Relaxed structures: Li2CO3

In Li2CO3, every C atom was replaced by Mn or Ir. Each began in the structure of Li2CO3, and the atoms and the lattice relaxed within its symmetry.

Li2CO3 (C2/m), unstable to distortion according to a learned potential, relaxed in LDA (SIESTA):
{"group": "C2/m", "cell": {"a": 8.088, "b": 4.889, "c": 5.167, "beta": 106.37}, "sites": [["C", "4i", 0.1595, 0.5, 0.2441], ["Li", "2a", 0, 0, 0], ["Li", "2c", 0, 0, 0.5], ["Li", "4i", 0.1737, 0.5, 0.7377], ["O", "4i", 0.2102, 0, 0.8534], ["O", "8j", 0.0941, 0.272, 0.296]]}

Li2MnO3 (C2/m), spin-polarized, not the ground state, unstable to distortion according to a learned potential, relaxed in PBEsol (VASP):
{"group": "C2/m", "cell": {"a": 9.516, "b": 5.561, "c": 5.452, "beta": 106.56}, "sites": [["Li", "2a", 0, 0, 0], ["Li", "2c", 0, 0, 0.5], ["Li", "4i", 0.2497, 0, 0.2611], ["Mn", "4i", 0.1608, 0.5, 0.2165], ["O", "4i", 0.1906, 0, 0.8895], ["O", "8j", 0.1003, 0.2379, 0.3038]]}

Li2MnO3 (C2/m), spin-polarized, not the ground state, unstable to distortion according to a learned potential, relaxed in LDA (SIESTA) (doubtful):
{"group": "C2/m", "cell": {"a": 8.626, "b": 5.458, "c": 5.384, "beta": 109.34}, "sites": [["Li", "2a", 0, 0, 0], ["Li", "2c", 0, 0, 0.5], ["Li", "4i", 0.2062, 0.5, 0.6755], ["Mn", "4i", 0.1275, 0.5, 0.1716], ["O", "4i", 0.2171, 0, 0.9391], ["O", "8j", 0.0913, 0.2451, 0.3147]]}
